Hf2CAs (R3m)

This crystal was built from Ti2CAs (R3m) by replacing Ti by Hf.

The geometry is from r2SCAN (our DFT code, 500 eV cutoff) under symmetry constraints. Values from the hybrid HSE06 (our DFT code) follow a separate relaxation.

Computing times, on virtual CPUs of a shared AMD EPYC server
Method | k-points | One run
r2SCAN (our DFT code) | 13×13×13 | 2.2 min on 1 CPU
mBEEF (VASP) | 13×13×13 | not given
TPSS (VASP) | 13×13×13 | not given
HSE06 (our DFT code) | 11×11×11 | 62 s on 8 CPUs
One run is the wall time to compute the 4-atom cell from scratch, at fixed geometry with those k-points, plus any analysis of its bands, orbitals and charges, which differs between methods.

The formation energy's elemental references include diamond-cubic C. The plasma energy is the unscreened one, from the bands' slopes on the Fermi surface, which was sampled on a fine grid of its own, and not on the k-mesh. It is not the plasmon's energy, which is shifted by transitions between bands. Among metals that have been measured, Drude fits to optical data mostly come within 10% of such values for simple and noble metals. They are up to about 40% lower for transition metals and their compounds, and lower still for strongly correlated ones. The mean over directions is a root mean square. Spin-orbit coupling can matter with Hf: in tests on metals with 5d elements, it lowered the plasma energy by 5% typically and 17% at most. The resistivity is only the part that phonons cause in a perfect, ordered crystal, by the Boltzmann equation with harmonic phonons and no thermal expansion. In tests, half of 74 compounds measured 1.1 to 2 times r2SCAN's value, or 1.2 to 2.1 times PBEsol's, in part from their defects. A quarter measured more, carbides often several times as much, and a few about a third less than was computed. Spin-orbit coupling is left out, and can matter with Hf: in tests with Ta, W, Re, Ir and Pt, leaving it out put the resistivity 4 to 36% low. With a mean free path under about 3 nm a real metal's resistivity begins to saturate. That is left out, and may be why PBEsol puts titanium's and vanadium's about 25% high. Vanadium's is 60% high in r2SCAN, which makes its coupling too strong. The mean over directions is the inverse of the mean conductivity, and is near a polycrystal's value. HSE06 tends to make a metal's bands too wide and its moments too large, so a GGA is often nearer to measurement.

{"space_group": "R3m (No. 160, hexagonal axes)", "abc_angstrom": [3.428, 3.428, 18.697], "angles": [90, 90, 120], "sites": [["C", "3a", 0, 0, 0.6022], ["Hf", "3a", 0, 0, 0.0059], ["Hf", "3a", 0, 0, 0.2065], ["As", "3a", 0, 0, 0.7724]]}

Method | Formation energy (eV/atom) | Volume per atom (Å³) | Resistivity from phonons at 300 K (mean over directions), in μΩ cm | Drude plasma energy (mean over directions), in eV
r2SCAN | −1.072 | 15.86 | 41.6 | 4.11
HSE06 | −1.045 | 15.84 | n/a | n/a

It has no band gap in r2SCAN, and the states at the Fermi level are mainly Hf d and As p. It has none in HSE06 either.

At 0 K, r2SCAN finds no imaginary vibration in a supercell of 500 atoms.